Cs3Na2Br5 (I4/mmm)

Cs3Na2Br5 was modelled from K3Na2Br5 (I4/mmm; itself made from KBr by substitution) by replacing K by Cs.

We optimised the atoms and lattice with plane-wave PBE, keeping the symmetry. We then ran the hybrid PBE0 on the result. For comparison we relaxed it with the machine-learned potential PET-MAD-S 1.6.

Computing times, on virtual CPUs of a shared Intel Xeon (Granite Rapids) server
Method | k-points | One run
PBE | 6×6×6 | 1.8 min on 1 CPU
r2SCAN | 6×6×6 | 2.7 min on 2 CPUs
PBE0 | 3×3×3 | 7.4 min on 1 CPU
PET-MAD-S 1.6 | n/a | under 1 s on 1 CPU
One run is the wall time to compute the 10-atom cell from scratch, at fixed geometry with those k-points, plus any analysis of its bands, orbitals and charges, which differs between methods.

A machine-learned potential finds that this structure, once disturbed, distorts and gains at least 37 meV per atom. The formation energy's elemental references include the Br2 molecule.

The crystal is tetragonal (I4/mmm). Its primitive cell in fractional coordinates:
a, b, c = 4.998, 4.998, 17.502 Å; α, β, γ = 98.21°, 81.79°, 90°
Na 0.4017 0.5983 0.1966
Na 0.5983 0.4017 0.8034
Cs 0 0 0
Cs 0.7999 0.2001 0.4002
Cs 0.2001 0.7999 0.5998
Br 0.8997 0.1003 0.2006
Br 0.3125 0.6875 0.375
Br 0.6875 0.3125 0.625
Br 0.1003 0.8997 0.7994
Br 0.5 0.5 0

Property | Method and value
Band gap (eV) | PBE gives 3.62, PBE0 gives 5.46
Formation energy (eV/atom) | PBE gives −1.688, PET-MAD-S 1.6 gives −1.923
Volume per atom (Å³) | PBE gives 42.81, PET-MAD-S 1.6 gives 40.70
Harmonic-mean electron mass (m_e) | PBE gives 0.412
Mean electronic permittivity | PBE gives 2.60
Highest TO phonon at Γ (cm⁻¹) | PBE gives 144, PET-MAD-S 1.6 gives 159

In PBE the gap is direct; the valence edge is mainly Br p.

At 0 K, PBE finds it unstable, with imaginary vibration at the zone centre (down to 71i cm⁻¹).